Relaxed structures: Sr2PbSnO6

In Sr2PbSnO6, every Sr atom was replaced by Ca or Ba. Each began in the structure of Sr2PbSnO6, and the atoms and the lattice relaxed within its symmetry.

Ca2PbSnO6 (P4/mmm), unstable to distortion according to a learned potential, relaxed in PBE (VASP):
{"group": "P4/mmm", "cell": {"a": 4.155, "c": 8.331}, "sites": [["Ca", "2h", 0.5, 0.5, 0.2379], ["O", "2e", 0, 0.5, 0.5], ["O", "2f", 0, 0.5, 0], ["O", "2g", 0, 0, 0.2416], ["Pb", "1b", 0, 0, 0.5], ["Sn", "1a", 0, 0, 0]]}

Ba2PbSnO6 (P4/mmm), held on the lattice of Sr2PbSnO6, relaxed in PBE (VASP):
{"group": "P4/mmm", "cell": {"a": 4.199, "c": 8.412}, "sites": [["Ba", "2h", 0.5, 0.5, 0.2448], ["O", "2e", 0, 0.5, 0.5], ["O", "2f", 0, 0.5, 0], ["O", "2g", 0, 0, 0.2419], ["Pb", "1b", 0, 0, 0.5], ["Sn", "1a", 0, 0, 0]]}
